Relaxed structures: HfZrSeS5

In a sheet of HfZrSeS5, a fraction x of the S atoms was replaced by O. Every composition used one cell of 8 atoms with 5 of these sites, and the atoms and the in-plane lattice relaxed.

A sheet of HfZrSeS5, relaxed in PBE (Quantum ESPRESSO):
8
Lattice="3.6605 0 0 0 5.1451 0 0 0 19.117" pbc="T T F"
S 0 0.796 6.519
S 0 2.879 6.519
Zr 1.83 1.839 8.088
S 1.83 4.405 9.022
S 0 1.848 9.957
Hf 0 4.416 10.87
S 1.83 0.426 12.3
Se 1.83 3.338 12.66

A sheet of HfZrSeS3O2, relaxed in PBE (Quantum ESPRESSO):
8
Lattice="3.5288 0 0 0 5.0353 0 0 0 18.8809" pbc="T T F"
S 0 0.986 6.258
O 0 2.626 6.827
Zr 1.764 1.839 7.91
S 1.764 4.338 8.825
S 0 1.829 9.858
Hf 0 4.376 10.752
O 1.764 0.125 11.783
Se 1.764 3.4 12.537

A sheet of HfZrSeS2O3, relaxed in PBE (Quantum ESPRESSO):
8
Lattice="3.4323 0 0 0 5.0613 0 0 0 18.6289" pbc="T T F"
S 0 1.942 6.03
O 0 0.414 6.892
Zr 1.716 1.324 7.853
O 1.716 4.758 9.1
S 0 2.203 9.566
Hf 0 4.766 10.453
O 1.716 0.475 11.629
Se 1.716 3.739 12.251

A sheet of HfZrSeSO4, relaxed in PBE (Quantum ESPRESSO):
8
Lattice="3.3708 0 0 0 4.0929 0 0 0 18.3768" pbc="T T F"
S 0 2.365 6.243
O 0 0.696 6.787
Zr 1.685 1.514 7.965
O 1.685 3.545 8.858
O 0 1.545 9.373
Hf 0 3.573 10.264
O 1.685 0.404 11.369
Se 1.685 2.224 11.942

A sheet of HfZrSeO5, relaxed in PBE (Quantum ESPRESSO):
8
Lattice="3.3116 0 0 0 4.0865 0 0 0 18.2507" pbc="T T F"
O 0 0.772 6.642
O 0 2.259 6.629
Zr 1.656 1.522 7.822
O 1.656 3.556 8.699
O 0 1.533 9.279
Hf 0 3.572 10.146
O 1.656 0.405 11.263
Se 1.656 2.223 11.833
